Relaxed structures: Zr3Pd5

Films of Zr3Pd5 with (110) faces were cut to different thicknesses. Each has the bulk's composition, and bare surfaces. The in-plane lattice was held at the bulk's, and all atoms relaxed.

The (110) surface of Zr3Pd5 (P4/mmm), 4.9 Å film, relaxed in r2SCAN:
16
Lattice="11.7165 0 0 0 4.8968 0 0 0 15.4304" pbc="T T F"
Zr 4.194 0 6.526
Zr 7.523 0 6.526
Zr 0 2.448 6.521
Pd 1.374 0 6.621
Pd 10.342 0 6.621
Pd 2.983 2.448 6.579
Pd 8.734 2.448 6.579
Pd 5.858 2.448 6.748
Pd 5.858 0 8.682
Pd 1.374 2.448 8.809
Pd 10.342 2.448 8.809
Zr 0 0 8.909
Pd 2.983 0 8.851
Pd 8.734 0 8.851
Zr 4.194 2.448 8.904
Zr 7.523 2.448 8.904

The (110) surface of Zr3Pd5 (P4/mmm), 4.9 Å film, relaxed in PBEsol:
16
Lattice="11.5987 0 0 0 4.8607 0 0 0 15.4304" pbc="T T F"
Zr 4.159 0 6.522
Zr 7.439 0 6.522
Zr 0 2.43 6.52
Pd 1.367 0 6.635
Pd 10.232 0 6.635
Pd 2.955 2.43 6.591
Pd 8.643 2.43 6.591
Pd 5.799 2.43 6.747
Pd 5.799 0 8.683
Pd 2.955 0 8.839
Pd 8.643 0 8.839
Pd 1.367 2.43 8.795
Pd 10.232 2.43 8.795
Zr 0 0 8.911
Zr 4.159 2.43 8.909
Zr 7.439 2.43 8.909

The (110) surface of Zr3Pd5 (P4/mmm), 7.3 Å film, relaxed in r2SCAN:
24
Lattice="11.7165 0 0 0 4.8968 0 0 0 17.8608" pbc="T T F"
Zr 4.204 0 6.509
Zr 7.512 0 6.509
Zr 0 2.448 6.536
Pd 1.419 0 6.609
Pd 10.297 0 6.609
Pd 2.941 2.448 6.586
Pd 8.776 2.448 6.586
Pd 5.858 2.448 6.7
Zr 0 0 8.93
Pd 3 0 8.93
Pd 5.858 0 8.93
Pd 8.717 0 8.93
Pd 1.377 2.448 8.93
Zr 4.205 2.448 8.93
Zr 7.511 2.448 8.93
Pd 10.339 2.448 8.93
Pd 5.858 2.448 11.161
Pd 1.419 0 11.252
Pd 10.297 0 11.252
Zr 0 2.448 11.325
Pd 2.941 2.448 11.274
Pd 8.776 2.448 11.274
Zr 4.204 0 11.352
Zr 7.512 0 11.352

The (110) surface of Zr3Pd5 (P4/mmm), 7.3 Å film, relaxed in PBEsol:
24
Lattice="11.5987 0 0 0 4.8607 0 0 0 17.8608" pbc="T T F"
Zr 4.169 0 6.515
Zr 7.43 0 6.515
Zr 0 2.43 6.545
Pd 1.413 0 6.631
Pd 10.185 0 6.631
Pd 2.911 2.43 6.601
Pd 8.688 2.43 6.601
Pd 5.799 2.43 6.706
Zr 0 0 8.93
Pd 2.978 0 8.93
Pd 5.799 0 8.93
Pd 8.621 0 8.93
Pd 1.368 2.43 8.93
Zr 4.168 2.43 8.93
Zr 7.43 2.43 8.93
Pd 10.231 2.43 8.93
Pd 1.413 0 11.229
Pd 10.185 0 11.229
Pd 5.799 2.43 11.155
Zr 4.169 0 11.346
Zr 7.43 0 11.346
Zr 0 2.43 11.315
Pd 2.911 2.43 11.26
Pd 8.688 2.43 11.26

The (110) surface of Zr3Pd5 (P4/mmm), 9.7 Å film, relaxed in r2SCAN:
32
Lattice="11.7165 0 0 0 4.8968 0 0 0 20.2912" pbc="T T F"
Zr 4.182 0 6.465
Zr 7.534 0 6.465
Zr 0 2.448 6.539
Pd 1.402 0 6.585
Pd 10.315 0 6.585
Pd 2.942 2.448 6.587
Pd 8.774 2.448 6.587
Pd 5.858 2.448 6.68
Pd 5.858 0 8.664
Zr 0 0 8.937
Pd 2.981 0 8.896
Pd 8.736 0 8.896
Pd 1.4 2.448 8.923
Zr 4.235 2.448 8.933
Zr 7.482 2.448 8.933
Pd 10.316 2.448 8.923
Pd 1.4 0 11.368
Zr 4.235 0 11.359
Zr 7.482 0 11.359
Pd 10.316 0 11.368
Zr 0 2.448 11.354
Pd 2.981 2.448 11.395
Pd 8.736 2.448 11.395
Pd 5.858 2.448 11.627
Pd 5.858 0 13.611
Pd 2.942 0 13.704
Pd 8.774 0 13.704
Pd 1.402 2.448 13.706
Pd 10.315 2.448 13.706
Zr 0 0 13.752
Zr 4.182 2.448 13.826
Zr 7.534 2.448 13.826

The (110) surface of Zr3Pd5 (P4/mmm), 9.7 Å film, relaxed in PBEsol:
32
Lattice="11.5987 0 0 0 4.8607 0 0 0 20.2912" pbc="T T F"
Zr 4.145 0 6.48
Zr 7.454 0 6.48
Pd 1.395 0 6.613
Pd 10.203 0 6.613
Zr 0 2.43 6.56
Pd 2.912 2.43 6.616
Pd 8.687 2.43 6.616
Pd 5.799 2.43 6.698
Pd 5.799 0 8.693
Zr 0 0 8.944
Pd 2.954 0 8.902
Pd 8.645 0 8.902
Pd 1.393 2.43 8.936
Zr 4.197 2.43 8.946
Zr 7.402 2.43 8.946
Pd 10.206 2.43 8.936
Zr 4.197 0 11.345
Zr 7.402 0 11.345
Zr 0 2.43 11.347
Pd 1.393 0 11.355
Pd 10.206 0 11.355
Pd 2.954 2.43 11.39
Pd 8.645 2.43 11.39
Pd 5.799 2.43 11.598
Pd 5.799 0 13.593
Zr 0 0 13.732
Pd 2.912 0 13.676
Pd 8.687 0 13.676
Pd 1.395 2.43 13.678
Pd 10.203 2.43 13.678
Zr 4.145 2.43 13.811
Zr 7.454 2.43 13.811

The (110) surface of Zr3Pd5 (P4/mmm), 12.2 Å film, relaxed in r2SCAN:
40
Lattice="11.7165 0 0 0 4.8968 0 0 0 22.7216" pbc="T T F"
Zr 4.194 0 6.475
Zr 7.522 0 6.475
Zr 0 2.448 6.529
Pd 1.408 0 6.597
Pd 10.309 0 6.597
Pd 2.949 2.448 6.564
Pd 8.768 2.448 6.564
Pd 5.858 2.448 6.674
Pd 5.858 0 8.746
Zr 0 0 8.941
Pd 2.979 0 8.905
Pd 8.738 0 8.905
Pd 1.395 2.448 8.894
Zr 4.216 2.448 8.911
Zr 7.501 2.448 8.911
Pd 10.322 2.448 8.894
Pd 1.434 0 11.361
Zr 4.234 0 11.361
Zr 7.483 0 11.361
Pd 10.282 0 11.361
Zr 0 2.448 11.361
Pd 2.945 2.448 11.361
Pd 5.858 2.448 11.361
Pd 8.772 2.448 11.361
Zr 0 0 13.78
Pd 2.979 0 13.816
Pd 8.738 0 13.816
Pd 1.395 2.448 13.828
Zr 4.216 2.448 13.811
Zr 7.501 2.448 13.811
Pd 10.322 2.448 13.828
Pd 5.858 0 13.975
Pd 5.858 2.448 16.047
Pd 1.408 0 16.125
Pd 10.309 0 16.125
Zr 4.194 0 16.246
Zr 7.522 0 16.246
Zr 0 2.448 16.193
Pd 2.949 2.448 16.158
Pd 8.768 2.448 16.158

The (110) surface of Zr3Pd5 (P4/mmm), 12.2 Å film, relaxed in PBEsol:
40
Lattice="11.5987 0 0 0 4.8607 0 0 0 22.7216" pbc="T T F"
Zr 4.156 0 6.499
Zr 7.443 0 6.499
Pd 1.4 0 6.636
Pd 10.198 0 6.636
Zr 0 2.43 6.554
Pd 2.919 2.43 6.596
Pd 8.68 2.43 6.596
Pd 5.799 2.43 6.699
Pd 5.799 0 8.769
Pd 2.951 0 8.924
Pd 8.648 0 8.924
Pd 1.386 2.43 8.909
Zr 4.178 2.43 8.93
Zr 7.421 2.43 8.93
Pd 10.213 2.43 8.909
Zr 0 0 8.96
Pd 1.428 0 11.361
Zr 4.2 0 11.361
Zr 7.399 0 11.361
Pd 10.17 0 11.361
Zr 0 2.43 11.361
Pd 2.913 2.43 11.361
Pd 5.799 2.43 11.361
Pd 8.686 2.43 11.361
Zr 0 0 13.761
Pd 2.951 0 13.797
Pd 8.648 0 13.797
Pd 1.386 2.43 13.812
Zr 4.178 2.43 13.792
Zr 7.421 2.43 13.792
Pd 10.213 2.43 13.812
Pd 5.799 0 13.953
Pd 5.799 2.43 16.023
Pd 1.4 0 16.086
Pd 10.198 0 16.086
Pd 2.919 2.43 16.125
Pd 8.68 2.43 16.125
Zr 4.156 0 16.223
Zr 7.443 0 16.223
Zr 0 2.43 16.167
